Relaxed structures: WMoTe4

In WMoTe4, one W atom in 4 was replaced by Cr, Nb or Ta. All runs used one cell of 24 atoms, in which the atoms and the lattice relaxed.

Cr substituting for W in WMoTe4 (P-6m2), 1 in 4, relaxed in rev-vdW-DF2 (VASP) (doubtful):
{"group": "P-6m2", "cell": {"a": 7.06, "c": 14.035}, "sites": [["Cr", "1a", 0, 0, 0], ["Mo", "1f", "2/3", "1/3", 0.5], ["Mo", "3k", 0.1667, 0.3334, 0.5], ["Te", "2g", 0, 0, 0.3706], ["Te", "2i", "2/3", "1/3", 0.1317], ["Te", "6n", 0.0003, 0.5001, 0.3705], ["Te", "6n", 0.1625, 0.325, 0.1262], ["W", "3j", 0.5023, 0.0047, 0]]}

Nb substituting for W in WMoTe4 (P-6m2), 1 in 4, spin-polarized, relaxed in rev-vdW-DF2 (VASP):
{"group": "P-6m2", "cell": {"a": 7.103, "c": 14.003}, "sites": [["Mo", "1f", "2/3", "1/3", 0.5], ["Mo", "3k", 0.1671, 0.3342, 0.5], ["Nb", "1a", 0, 0, 0], ["Te", "2g", 0, 0, 0.3713], ["Te", "2i", "2/3", "1/3", 0.1231], ["Te", "6n", 0.1677, 0.3354, 0.1337], ["Te", "6n", 0.5001, 0.0003, 0.3706], ["W", "3j", 0.018, 0.509, 0]]}

Ta substituting for W in WMoTe4 (P-6m2), 1 in 4, relaxed in rev-vdW-DF2 (VASP):
{"group": "P-6m2", "cell": {"a": 7.117, "c": 13.925}, "sites": [["Mo", "1f", "2/3", "1/3", 0.5], ["Mo", "3k", 0.1668, 0.3336, 0.5], ["Ta", "1a", 0, 0, 0], ["Te", "2g", 0, 0, 0.3705], ["Te", "2i", "2/3", "1/3", 0.1276], ["Te", "6n", 0.1681, 0.3362, 0.1324], ["Te", "6n", 0.5001, 0.0001, 0.3703], ["W", "3j", 0.0063, 0.5031, 0]]}
